Relaxed structures: CaZrPd4As2

In CaZrPd4As2 at 2 GPa, every Ca atom was replaced by Sr or Eu. Each began in the structure of CaZrPd4As2, and the atoms and the lattice relaxed at 2 GPa within its symmetry.

SrZrPd4As2 (R-3m), at 2 GPa, relaxed in PBEsol (VASP):
{"group": "R-3m", "cell": {"a": 4.497, "c": 24.95}, "sites": [["As", "6c", 0, 0, 0.2538], ["Pd", "6c", 0, 0, 0.1013], ["Pd", "6c", 0, 0, 0.3644], ["Sr", "3b", 0, 0, 0.5], ["Zr", "3a", 0, 0, 0]]}

EuZrPd4As2 (R-3m), at 2 GPa, spin-polarized, relaxed in PBEsol (VASP):
{"group": "R-3m", "cell": {"a": 4.548, "c": 23.388}, "sites": [["As", "6c", 0, 0, 0.2486], ["Eu", "3b", 0, 0, 0.5], ["Pd", "6c", 0, 0, 0.1093], ["Pd", "6c", 0, 0, 0.3626], ["Zr", "3a", 0, 0, 0]]}
